Relaxed structures: C7H8N2O2

In C7H8N2O2, every N atom was replaced by P or As. Each began in the structure of C7H8N2O2, and the atoms and the lattice relaxed within its symmetry.

C7H8N2O2 (Cc), relaxed in HSE06+D3 (VASP):
{"group": "Cc", "cell": {"a": 10.706, "b": 11.45, "c": 7.536, "beta": 131.36}, "sites": [["C", "4a", 0.0644, 0.4135, 0.7592], ["C", "4a", 0.1119, 0.3478, 0.2642], ["C", "4a", 0.2131, 0.4513, 0.8303], ["C", "4a", 0.2384, 0.4267, 0.3315], ["C", "4a", 0.346, 0.3673, 0.9018], ["C", "4a", 0.4394, 0.0073, 0.1891], ["C", "4a", 0.4648, 0.1127, 0.6942], ["H", "4a", 0.0432, 0.321, 0.7567], ["H", "4a", 0.1331, 0.255, 0.2687], ["H", "4a", 0.3047, 0.2779, 0.8832], ["H", "4a", 0.3684, 0.1728, 0.6442], ["H", "4a", 0.3805, 0.3784, 0.795], ["H", "4a", 0.3884, 0.3014, 0.3687], ["H", "4a", 0.4598, 0.3806, 0.0858], ["H", "4a", 0.4744, 0.4391, 0.4455], ["N", "4a", 0.2869, 0.048, 0.1136], ["N", "4a", 0.3814, 0.3858, 0.3989], ["O", "4a", 0.176, 0.0237, 0.5453], ["O", "4a", 0.2651, 0.1543, 0.1148]]}

C7H8N2O2 (Cc), relaxed in rVV10 (our DFT code):
{"group": "Cc", "cell": {"a": 10.67, "b": 11.387, "c": 7.373, "beta": 131.22}, "sites": [["C", "4a", 0.0632, 0.412, 0.7572], ["C", "4a", 0.1126, 0.3458, 0.2655], ["C", "4a", 0.2134, 0.4501, 0.8297], ["C", "4a", 0.2396, 0.4261, 0.3324], ["C", "4a", 0.3471, 0.3649, 0.9015], ["C", "4a", 0.4378, 0.0074, 0.1877], ["C", "4a", 0.4643, 0.1145, 0.6948], ["H", "4a", 0.0412, 0.3184, 0.7532], ["H", "4a", 0.1349, 0.252, 0.2715], ["H", "4a", 0.3051, 0.2744, 0.8821], ["H", "4a", 0.3678, 0.1753, 0.646], ["H", "4a", 0.3824, 0.3766, 0.7922], ["H", "4a", 0.3907, 0.2985, 0.3706], ["H", "4a", 0.462, 0.3782, 0.0905], ["H", "4a", 0.4788, 0.4385, 0.4489], ["N", "4a", 0.2839, 0.0481, 0.1116], ["N", "4a", 0.3841, 0.3847, 0.4013], ["O", "4a", 0.1708, 0.0257, 0.5424], ["O", "4a", 0.2602, 0.1573, 0.1116]]}

C7H8N2O2 (Cc), relaxed in r2SCAN+D3(BJ) (our DFT code):
{"group": "Cc", "cell": {"a": 10.604, "b": 11.393, "c": 7.339, "beta": 130.85}, "sites": [["C", "4a", 0.0631, 0.4131, 0.7572], ["C", "4a", 0.1122, 0.3463, 0.264], ["C", "4a", 0.213, 0.4511, 0.8295], ["C", "4a", 0.239, 0.4261, 0.3318], ["C", "4a", 0.3469, 0.3669, 0.902], ["C", "4a", 0.4381, 0.0067, 0.1874], ["C", "4a", 0.464, 0.1142, 0.693], ["H", "4a", 0.0413, 0.3202, 0.7538], ["H", "4a", 0.1343, 0.2532, 0.2693], ["H", "4a", 0.3056, 0.277, 0.8829], ["H", "4a", 0.3675, 0.1745, 0.6432], ["H", "4a", 0.3831, 0.3788, 0.794], ["H", "4a", 0.391, 0.2998, 0.3727], ["H", "4a", 0.4602, 0.3806, 0.0895], ["H", "4a", 0.477, 0.4388, 0.4485], ["N", "4a", 0.2847, 0.0472, 0.1122], ["N", "4a", 0.3836, 0.3851, 0.4019], ["O", "4a", 0.1738, 0.0254, 0.545], ["O", "4a", 0.2617, 0.1544, 0.1126]]}

C7H8As2O2 (Cc), relaxed in rVV10 (our DFT code):
{"group": "Cc", "cell": {"a": 10.17, "b": 13.165, "c": 6.295, "beta": 101.25}, "sites": [["As", "4a", 0.0695, 0.099, 0.0872], ["As", "4a", 0.2153, 0.4551, 0.3423], ["C", "4a", 0.034, 0.4914, 0.7718], ["C", "4a", 0.2048, 0.1309, 0.6667], ["C", "4a", 0.2635, 0.0611, 0.1808], ["C", "4a", 0.3003, 0.0423, 0.6945], ["C", "4a", 0.3636, 0.1366, 0.2131], ["C", "4a", 0.4371, 0.0673, 0.7403], ["C", "4a", 0.5, 0.1115, 0.2593], ["H", "4a", 0.0293, 0.0809, 0.3059], ["H", "4a", 0.076, 0.329, 0.7847], ["H", "4a", 0.0955, 0.213, 0.1325], ["H", "4a", 0.0994, 0.1083, 0.6464], ["H", "4a", 0.2166, 0.178, 0.5279], ["H", "4a", 0.2291, 0.1811, 0.8087], ["H", "4a", 0.3352, 0.2166, 0.2083], ["H", "4a", 0.4666, 0.1471, 0.7531], ["O", "4a", 0.2295, 0.3317, 0.3845], ["O", "4a", 0.2948, 0.4798, 0.1013]]}

C7H8As2O2 (Cc), relaxed in r2SCAN+D3(BJ) (our DFT code):
{"group": "Cc", "cell": {"a": 10.217, "b": 13.277, "c": 6.158, "beta": 102.05}, "sites": [["As", "4a", 0.0733, 0.0973, 0.084], ["As", "4a", 0.2104, 0.4556, 0.3441], ["C", "4a", 0.033, 0.4911, 0.7757], ["C", "4a", 0.2072, 0.1295, 0.6632], ["C", "4a", 0.2638, 0.0602, 0.1799], ["C", "4a", 0.3009, 0.0417, 0.694], ["C", "4a", 0.3631, 0.1348, 0.215], ["C", "4a", 0.4366, 0.0658, 0.7426], ["C", "4a", 0.4985, 0.1104, 0.263], ["H", "4a", 0.033, 0.0738, 0.2998], ["H", "4a", 0.0736, 0.3308, 0.7899], ["H", "4a", 0.0979, 0.2077, 0.14], ["H", "4a", 0.1026, 0.1082, 0.6407], ["H", "4a", 0.2198, 0.1753, 0.5223], ["H", "4a", 0.2322, 0.1789, 0.8077], ["H", "4a", 0.3346, 0.2135, 0.21], ["H", "4a", 0.4661, 0.1443, 0.7553], ["O", "4a", 0.2249, 0.3347, 0.3695], ["O", "4a", 0.2884, 0.4898, 0.1128]]}
